Relaxed structures: BiTe

In BiTe, one Te atom in 18 (site 3 of 3) was replaced by S, Cl or I. All runs used one cell of 36 atoms, in which the atoms and the lattice relaxed.

BiTe (P-3m1), relaxed in rVV10:
{"group": "P-3m1", "cell": {"a": 4.527, "c": 24.415}, "sites": [["Bi", "2c", 0, 0, 0.1242], ["Bi", "2d", "1/3", "2/3", 0.4655], ["Bi", "2d", "1/3", "2/3", 0.7087], ["Te", "2c", 0, 0, 0.3627], ["Te", "2d", "1/3", "2/3", 0.2083], ["Te", "2d", "1/3", "2/3", 0.9464]]}

S substituting for Te (site 3 of 3) in BiTe (P-3m1), 1 in 18, relaxed in rVV10:
{"group": "P31m", "cell": {"a": 7.807, "c": 24.352}, "sites": [["Bi", "1a", 0, 0, 0.1241], ["Bi", "1a", 0, 0, 0.8734], ["Bi", "2b", "1/3", "2/3", 0.1242], ["Bi", "2b", "1/3", "2/3", 0.8735], ["Bi", "3c", 0, 0.328, 0.538], ["Bi", "3c", 0, 0.3329, 0.2925], ["Bi", "3c", 0, 0.6617, 0.4684], ["Bi", "3c", 0, 0.6818, 0.705], ["S", "1a", 0, 0, 0.6479], ["Te", "1a", 0, 0, 0.3642], ["Te", "2b", "1/3", "2/3", 0.3645], ["Te", "2b", "1/3", "2/3", 0.6356], ["Te", "3c", 0, 0.3334, 0.0529], ["Te", "3c", 0, 0.3415, 0.7882], ["Te", "3c", 0, 0.6664, 0.2086], ["Te", "3c", 0, 0.6686, 0.9445]]}

Cl substituting for Te (site 3 of 3) in BiTe (P-3m1), 1 in 18, relaxed in rVV10:
{"group": "P31m", "cell": {"a": 7.868, "c": 24.201}, "sites": [["Bi", "1a", 0, 0, 0.1242], ["Bi", "1a", 0, 0, 0.8788], ["Bi", "2b", "1/3", "2/3", 0.1241], ["Bi", "2b", "1/3", "2/3", 0.8742], ["Bi", "3c", 0, 0.3296, 0.5362], ["Bi", "3c", 0, 0.3328, 0.2917], ["Bi", "3c", 0, 0.6575, 0.7087], ["Bi", "3c", 0, 0.6627, 0.4671], ["Cl", "1a", 0, 0, 0.6464], ["Te", "1a", 0, 0, 0.3631], ["Te", "2b", "1/3", "2/3", 0.3631], ["Te", "2b", "1/3", "2/3", 0.636], ["Te", "3c", 0, 0.3329, 0.0533], ["Te", "3c", 0, 0.342, 0.7874], ["Te", "3c", 0, 0.6661, 0.208], ["Te", "3c", 0, 0.6664, 0.9453]]}

I substituting for Te (site 3 of 3) in BiTe (P-3m1), 1 in 18, relaxed in rVV10:
{"group": "P31m", "cell": {"a": 7.891, "c": 24.334}, "sites": [["Bi", "1a", 0, 0, 0.1243], ["Bi", "1a", 0, 0, 0.8814], ["Bi", "2b", "1/3", "2/3", 0.124], ["Bi", "2b", "1/3", "2/3", 0.8766], ["Bi", "3c", 0, 0.3333, 0.2902], ["Bi", "3c", 0, 0.3361, 0.5323], ["Bi", "3c", 0, 0.6467, 0.7127], ["Bi", "3c", 0, 0.668, 0.4639], ["I", "1a", 0, 0, 0.6374], ["Te", "1a", 0, 0, 0.3609], ["Te", "2b", "1/3", "2/3", 0.361], ["Te", "2b", "1/3", "2/3", 0.6383], ["Te", "3c", 0, 0.3327, 0.054], ["Te", "3c", 0, 0.3333, 0.7912], ["Te", "3c", 0, 0.6649, 0.9471], ["Te", "3c", 0, 0.6662, 0.2075]]}
